Relaxed structures: Sr4Ca2SnGeSe8

Shear strain was applied to Sr4Ca2SnGeSe8 between [001] and [010]. The strain is the decrease of the right angle between them, in hundredths of a radian. Indices refer to the conventional cell of the ordered crystal (C2/m). Only the atoms relaxed in the strained cells.

Sr4Ca2SnGeSe8 (C2/m), +1.2% shear strain between [001] and [010], relaxed in r2SCAN (VASP):
{"group": "P-1", "cell": {"a": 8.591, "b": 8.618, "c": 8.629, "alpha": 119.64, "beta": 119.75, "gamma": 90.35}, "sites": [["Ca", "1d", 0.5, 0, 0], ["Ca", "1f", 0.5, 0, 0.5], ["Ge", "1h", 0.5, 0.5, 0.5], ["Se", "2i", 0.2612, 0.7569, 0.0088], ["Se", "2i", 0.2641, 0.2548, 0.015], ["Se", "2i", 0.2642, 0.2549, 0.504], ["Se", "2i", 0.2661, 0.7513, 0.5084], ["Sn", "1e", 0.5, 0.5, 0], ["Sr", "1a", 0, 0, 0], ["Sr", "1b", 0, 0, 0.5], ["Sr", "1c", 0, 0.5, 0], ["Sr", "1g", 0, 0.5, 0.5]]}

Sr4Ca2SnGeSe8 (C2/m), +1.2% shear strain between [001] and [010], relaxed in PBEsol (VASP):
{"group": "P-1", "cell": {"a": 8.491, "b": 8.518, "c": 8.524, "alpha": 119.62, "beta": 119.73, "gamma": 90.35}, "sites": [["Ca", "1d", 0.5, 0, 0], ["Ca", "1f", 0.5, 0, 0.5], ["Ge", "1h", 0.5, 0.5, 0.5], ["Se", "2i", 0.2617, 0.757, 0.0091], ["Se", "2i", 0.265, 0.2556, 0.5043], ["Se", "2i", 0.265, 0.2555, 0.0165], ["Se", "2i", 0.2671, 0.7508, 0.5087], ["Sn", "1e", 0.5, 0.5, 0], ["Sr", "1a", 0, 0, 0], ["Sr", "1b", 0, 0, 0.5], ["Sr", "1c", 0, 0.5, 0], ["Sr", "1g", 0, 0.5, 0.5]]}

Sr4Ca2SnGeSe8 (C2/m), +2.4% shear strain between [001] and [010], relaxed in r2SCAN (VASP):
{"group": "P-1", "cell": {"a": 8.565, "b": 8.592, "c": 8.629, "alpha": 119.34, "beta": 119.45, "gamma": 90.7}, "sites": [["Ca", "1d", 0.5, 0, 0], ["Ca", "1f", 0.5, 0, 0.5], ["Ge", "1h", 0.5, 0.5, 0.5], ["Se", "2i", 0.2612, 0.7569, 0.0085], ["Se", "2i", 0.264, 0.2546, 0.0148], ["Se", "2i", 0.2643, 0.255, 0.504], ["Se", "2i", 0.2661, 0.7513, 0.5082], ["Sn", "1e", 0.5, 0.5, 0], ["Sr", "1a", 0, 0, 0], ["Sr", "1b", 0, 0, 0.5], ["Sr", "1c", 0, 0.5, 0], ["Sr", "1g", 0, 0.5, 0.5]]}

Sr4Ca2SnGeSe8 (C2/m), +2.4% shear strain between [001] and [010], relaxed in PBEsol (VASP):
{"group": "P-1", "cell": {"a": 8.466, "b": 8.493, "c": 8.524, "alpha": 119.32, "beta": 119.44, "gamma": 90.7}, "sites": [["Ca", "1d", 0.5, 0, 0], ["Ca", "1f", 0.5, 0, 0.5], ["Ge", "1h", 0.5, 0.5, 0.5], ["Se", "2i", 0.2616, 0.7569, 0.0088], ["Se", "2i", 0.265, 0.2556, 0.5044], ["Se", "2i", 0.2651, 0.2555, 0.0166], ["Se", "2i", 0.2671, 0.7507, 0.5084], ["Sn", "1e", 0.5, 0.5, 0], ["Sr", "1a", 0, 0, 0], ["Sr", "1b", 0, 0, 0.5], ["Sr", "1c", 0, 0.5, 0], ["Sr", "1g", 0, 0.5, 0.5]]}

Sr4Ca2SnGeSe8 (C2/m), +3.6% shear strain between [001] and [010], relaxed in r2SCAN (VASP):
{"group": "P-1", "cell": {"a": 8.54, "b": 8.567, "c": 8.63, "alpha": 119.04, "beta": 119.16, "gamma": 91.05}, "sites": [["Ca", "1d", 0.5, 0, 0], ["Ca", "1f", 0.5, 0, 0.5], ["Ge", "1h", 0.5, 0.5, 0.5], ["Se", "2i", 0.2612, 0.7569, 0.0083], ["Se", "2i", 0.264, 0.2545, 0.0146], ["Se", "2i", 0.2643, 0.255, 0.504], ["Se", "2i", 0.2661, 0.7512, 0.5079], ["Sn", "1e", 0.5, 0.5, 0], ["Sr", "1a", 0, 0, 0], ["Sr", "1b", 0, 0, 0.5], ["Sr", "1c", 0, 0.5, 0], ["Sr", "1g", 0, 0.5, 0.5]]}

Sr4Ca2SnGeSe8 (C2/m), +3.6% shear strain between [001] and [010], relaxed in PBEsol (VASP):
{"group": "P-1", "cell": {"a": 8.44, "b": 8.467, "c": 8.525, "alpha": 119.02, "beta": 119.14, "gamma": 91.05}, "sites": [["Ca", "1d", 0.5, 0, 0], ["Ca", "1f", 0.5, 0, 0.5], ["Ge", "1h", 0.5, 0.5, 0.5], ["Se", "2i", 0.2616, 0.7569, 0.0085], ["Se", "2i", 0.265, 0.2556, 0.5045], ["Se", "2i", 0.2651, 0.2555, 0.0168], ["Se", "2i", 0.2671, 0.7507, 0.5081], ["Sn", "1e", 0.5, 0.5, 0], ["Sr", "1a", 0, 0, 0], ["Sr", "1b", 0, 0, 0.5], ["Sr", "1c", 0, 0.5, 0], ["Sr", "1g", 0, 0.5, 0.5]]}
